Relaxed structures: CoCuAl

In CoCuAl, one Al atom in 8 was replaced by Zn, Ga or Cd. All runs used one cell of 24 atoms, in which the atoms and the lattice relaxed.

Cd substituting for Al in CoCuAl (F-43m), 1 in 8, spin-polarized, relaxed in PBEsol (VASP):
{"group": "F-43m", "cell": {"a": 10.992}, "sites": [["Al", "4c", 0.25, 0.25, 0.25], ["Al", "24f", 0, 0, 0.2479], ["Cd", "4d", 0.25, 0.25, 0.75], ["Co", "4a", 0, 0, 0], ["Co", "4b", 0, 0, 0.5], ["Co", "24g", 0.0033, 0.25, 0.25], ["Cu", "16e", 0.1212, 0.1212, 0.6212], ["Cu", "16e", 0.125, 0.125, 0.125]]}
